Relaxed structures: Co2Al2Ge

In Co2Al2Ge, every Al atom was replaced by Zn, Cd, In or Sn. Each began in the structure of Co2Al2Ge, and the atoms and the lattice relaxed within its symmetry.

Co2Al2Ge (P-3m1), relaxed in optB88-vdW (VASP):
{"group": "P-3m1", "cell": {"a": 3.976, "c": 4.944}, "sites": [["Al", "2d", "1/3", "2/3", 0.6395], ["Co", "2d", "1/3", "2/3", 0.1435], ["Ge", "1a", 0, 0, 0]]}

Co2Al2Ge (P-3m1), relaxed in rMS-RPBEl (VASP):
{"group": "P-3m1", "cell": {"a": 3.955, "c": 4.934}, "sites": [["Al", "2d", "1/3", "2/3", 0.6411], ["Co", "2d", "1/3", "2/3", 0.1398], ["Ge", "1a", 0, 0, 0]]}

Co2Zn2Ge (P-3m1), relaxed in optB88-vdW (VASP):
{"group": "P-3m1", "cell": {"a": 3.977, "c": 5.01}, "sites": [["Co", "2d", "1/3", "2/3", 0.1211], ["Ge", "1a", 0, 0, 0], ["Zn", "2d", "1/3", "2/3", 0.6194]]}

Co2Zn2Ge (P-3m1), relaxed in rMS-RPBEl (VASP):
{"group": "P-3m1", "cell": {"a": 3.943, "c": 4.959}, "sites": [["Co", "2d", "1/3", "2/3", 0.1197], ["Ge", "1a", 0, 0, 0], ["Zn", "2d", "1/3", "2/3", 0.6223]]}

Co2Cd2Ge (P-3m1), relaxed in PBEsol (our DFT code):
{"group": "P-3m1", "cell": {"a": 4.007, "c": 5.558}, "sites": [["Cd", "2d", "1/3", "2/3", 0.6338], ["Co", "2d", "1/3", "2/3", 0.1047], ["Ge", "1a", 0, 0, 0]]}

Co2Cd2Ge (P-3m1), relaxed in optB88-vdW (VASP):
{"group": "P-3m1", "cell": {"a": 4.049, "c": 5.729}, "sites": [["Cd", "2d", "1/3", "2/3", 0.6351], ["Co", "2d", "1/3", "2/3", 0.1037], ["Ge", "1a", 0, 0, 0]]}

Co2Cd2Ge (P-3m1), relaxed in rMS-RPBEl (VASP):
{"group": "P-3m1", "cell": {"a": 4.026, "c": 5.668}, "sites": [["Cd", "2d", "1/3", "2/3", 0.6355], ["Co", "2d", "1/3", "2/3", 0.1014], ["Ge", "1a", 0, 0, 0]]}

Co2Cd2Ge (P-3m1), relaxed in HSE06 (our DFT code):
{"group": "P-3m1", "cell": {"a": 4.002, "c": 5.68}, "sites": [["Cd", "2d", "1/3", "2/3", 0.6383], ["Co", "2d", "1/3", "2/3", 0.0992], ["Ge", "1a", 0, 0, 0]]}

Co2In2Ge (P-3m1), relaxed in PBEsol (our DFT code):
{"group": "P-3m1", "cell": {"a": 4.057, "c": 5.493}, "sites": [["Co", "2d", "1/3", "2/3", 0.1215], ["Ge", "1a", 0, 0, 0], ["In", "2d", "1/3", "2/3", 0.6453]]}

Co2In2Ge (P-3m1), relaxed in optB88-vdW (VASP):
{"group": "P-3m1", "cell": {"a": 4.106, "c": 5.605}, "sites": [["Co", "2d", "1/3", "2/3", 0.1214], ["Ge", "1a", 0, 0, 0], ["In", "2d", "1/3", "2/3", 0.6455]]}

Co2In2Ge (P-3m1), relaxed in rMS-RPBEl (VASP):
{"group": "P-3m1", "cell": {"a": 4.078, "c": 5.529}, "sites": [["Co", "2d", "1/3", "2/3", 0.1208], ["Ge", "1a", 0, 0, 0], ["In", "2d", "1/3", "2/3", 0.646]]}

Co2In2Ge (P-3m1), relaxed in HSE06 (our DFT code):
{"group": "P-3m1", "cell": {"a": 4.035, "c": 5.558}, "sites": [["Co", "2d", "1/3", "2/3", 0.1199], ["Ge", "1a", 0, 0, 0], ["In", "2d", "1/3", "2/3", 0.6492]]}

Co2Sn2Ge (P-3m1), relaxed in PBEsol (our DFT code):
{"group": "P-3m1", "cell": {"a": 4.151, "c": 5.36}, "sites": [["Co", "2d", "1/3", "2/3", 0.1454], ["Ge", "1a", 0, 0, 0], ["Sn", "2d", "1/3", "2/3", 0.6567]]}

Co2Sn2Ge (P-3m1), relaxed in optB88-vdW (VASP):
{"group": "P-3m1", "cell": {"a": 4.189, "c": 5.539}, "sites": [["Co", "2d", "1/3", "2/3", 0.1459], ["Ge", "1a", 0, 0, 0], ["Sn", "2d", "1/3", "2/3", 0.6581]]}

Co2Sn2Ge (P-3m1), relaxed in rMS-RPBEl (VASP):
{"group": "P-3m1", "cell": {"a": 4.156, "c": 5.407}, "sites": [["Co", "2d", "1/3", "2/3", 0.1462], ["Ge", "1a", 0, 0, 0], ["Sn", "2d", "1/3", "2/3", 0.6572]]}

Co2Sn2Ge (P-3m1), relaxed in HSE06 (our DFT code):
{"group": "P-3m1", "cell": {"a": 4.106, "c": 5.418}, "sites": [["Co", "2d", "1/3", "2/3", 0.1503], ["Ge", "1a", 0, 0, 0], ["Sn", "2d", "1/3", "2/3", 0.6578]]}

Co2Sn2Ge (P-3m1), held on the lattice of Co2Al2Ge, relaxed in r2SCAN (our DFT code):
{"group": "P-3m1", "cell": {"a": 3.944, "c": 4.907}, "sites": [["Co", "2d", "1/3", "2/3", 0.1464], ["Ge", "1a", 0, 0, 0], ["Sn", "2d", "1/3", "2/3", 0.6525]]}

Co2Sn2Ge (P-3m1), held on the lattice of Co2Al2Ge, relaxed in PBEsol (our DFT code):
{"group": "P-3m1", "cell": {"a": 3.938, "c": 4.907}, "sites": [["Co", "2d", "1/3", "2/3", 0.1457], ["Ge", "1a", 0, 0, 0], ["Sn", "2d", "1/3", "2/3", 0.6519]]}

Co2Sn2Ge (P-3m1), held on the lattice of Co2Al2Ge, relaxed in optB88-vdW (VASP):
{"group": "P-3m1", "cell": {"a": 3.976, "c": 4.944}, "sites": [["Co", "2d", "1/3", "2/3", 0.1471], ["Ge", "1a", 0, 0, 0], ["Sn", "2d", "1/3", "2/3", 0.6522]]}

Co2Sn2Ge (P-3m1), held on the lattice of Co2Al2Ge, relaxed in rMS-RPBEl (VASP):
{"group": "P-3m1", "cell": {"a": 3.955, "c": 4.934}, "sites": [["Co", "2d", "1/3", "2/3", 0.1461], ["Ge", "1a", 0, 0, 0], ["Sn", "2d", "1/3", "2/3", 0.6523]]}

Co2Sn2Ge (P-3m1), held on the lattice of Co2Al2Ge, relaxed in HSE06 (our DFT code):
{"group": "P-3m1", "cell": {"a": 3.924, "c": 4.888}, "sites": [["Co", "2d", "1/3", "2/3", 0.1469], ["Ge", "1a", 0, 0, 0], ["Sn", "2d", "1/3", "2/3", 0.653]]}
